Relaxed structures: Cd3STe2

Biaxial strain was applied to Cd3STe2 in the (001) plane. Positive strain is tensile. The atoms and the rest of the lattice relaxed, so that the only stress is the imposed one.

Cd3STe2 (Imm2), relaxed in PBEsol+D4+SOC (our DFT code):
{"group": "Imm2", "cell": {"a": 4.401, "b": 13.227, "c": 6.186}, "sites": [["Cd", "2b", 0, 0.5, 0.9662], ["Cd", "4d", 0, 0.1532, 0.0176], ["S", "2a", 0, 0, 0.256], ["Te", "4d", 0, 0.3353, 0.2462]]}

Cd3STe2 (Imm2), relaxed in AM05 (SIESTA):
{"group": "Imm2", "cell": {"a": 4.431, "b": 13.34, "c": 6.237}, "sites": [["Cd", "2b", 0, 0.5, 0.0332], ["Cd", "4d", 0, 0.1518, 0.9825], ["S", "2a", 0, 0, 0.7433], ["Te", "4d", 0, 0.3347, 0.7543]]}

Cd3STe2 (Imm2), -1% biaxial strain in the (001) plane, relaxed in HSE06 (our DFT code):
{"group": "Imm2", "cell": {"a": 4.433, "b": 13.331, "c": 6.398}, "sites": [["Cd", "2b", 0, 0.5, 0.9676], ["Cd", "4d", 0, 0.1537, 0.0171], ["S", "2a", 0, 0, 0.2541], ["Te", "4d", 0, 0.3355, 0.247]]}

Cd3STe2 (Imm2), -1% biaxial strain in the (001) plane, relaxed in AM05 (SIESTA):
{"group": "Imm2", "cell": {"a": 4.387, "b": 13.205, "c": 6.328}, "sites": [["Cd", "2b", 0, 0.5, 0.0332], ["Cd", "4d", 0, 0.152, 0.9825], ["S", "2a", 0, 0, 0.7437], ["Te", "4d", 0, 0.3349, 0.754]]}

Cd3STe2 (Imm2), -2% biaxial strain in the (001) plane, relaxed in HSE06 (our DFT code):
{"group": "Imm2", "cell": {"a": 4.389, "b": 13.196, "c": 6.481}, "sites": [["Cd", "2b", 0, 0.5, 0.9676], ["Cd", "4d", 0, 0.1538, 0.0171], ["S", "2a", 0, 0, 0.2539], ["Te", "4d", 0, 0.3357, 0.2471]]}

Cd3STe2 (Imm2), -2% biaxial strain in the (001) plane, relaxed in AM05 (SIESTA):
{"group": "Imm2", "cell": {"a": 4.343, "b": 13.072, "c": 6.414}, "sites": [["Cd", "2b", 0, 0.5, 0.9668], ["Cd", "4d", 0, 0.1521, 0.0174], ["S", "2a", 0, 0, 0.2559], ["Te", "4d", 0, 0.3351, 0.2462]]}

Cd3STe2 (Imm2), -3% biaxial strain in the (001) plane, relaxed in HSE06 (our DFT code):
{"group": "Imm2", "cell": {"a": 4.344, "b": 13.062, "c": 6.563}, "sites": [["Cd", "2b", 0, 0.5, 0.0324], ["Cd", "4d", 0, 0.1539, 0.9829], ["S", "2a", 0, 0, 0.7463], ["Te", "4d", 0, 0.3359, 0.7527]]}

Cd3STe2 (Imm2), -3% biaxial strain in the (001) plane, relaxed in PBEsol+D4+SOC (our DFT code):
{"group": "Imm2", "cell": {"a": 4.269, "b": 12.83, "c": 6.451}, "sites": [["Cd", "2b", 0, 0.5, 0.9666], ["Cd", "4d", 0, 0.1535, 0.0174], ["S", "2a", 0, 0, 0.2551], ["Te", "4d", 0, 0.3359, 0.2467]]}

Cd3STe2 (Imm2), -3% biaxial strain in the (001) plane, relaxed in AM05 (SIESTA):
{"group": "Imm2", "cell": {"a": 4.299, "b": 12.939, "c": 6.5}, "sites": [["Cd", "2b", 0, 0.5, 0.9669], ["Cd", "4d", 0, 0.1523, 0.0174], ["S", "2a", 0, 0, 0.2556], ["Te", "4d", 0, 0.3353, 0.2464]]}

Cd3STe2 (Imm2), -3% biaxial strain in the (001) plane, other dimensions held, relaxed in HSE06 (our DFT code):
{"group": "Imm2", "cell": {"a": 4.344, "b": 13.062, "c": 6.313}, "sites": [["Cd", "2b", 0, 0.5, 0.0335], ["Cd", "4d", 0, 0.1535, 0.9825], ["S", "2a", 0, 0, 0.7445], ["Te", "4d", 0, 0.3356, 0.7535]]}

Cd3STe2 (Imm2), -3% biaxial strain in the (001) plane, other dimensions held, relaxed in AM05 (SIESTA):
{"group": "Imm2", "cell": {"a": 4.299, "b": 12.939, "c": 6.237}, "sites": [["Cd", "2b", 0, 0.5, 0.967], ["Cd", "4d", 0, 0.1514, 0.0172], ["S", "2a", 0, 0, 0.2583], ["Te", "4d", 0, 0.3346, 0.2451]]}
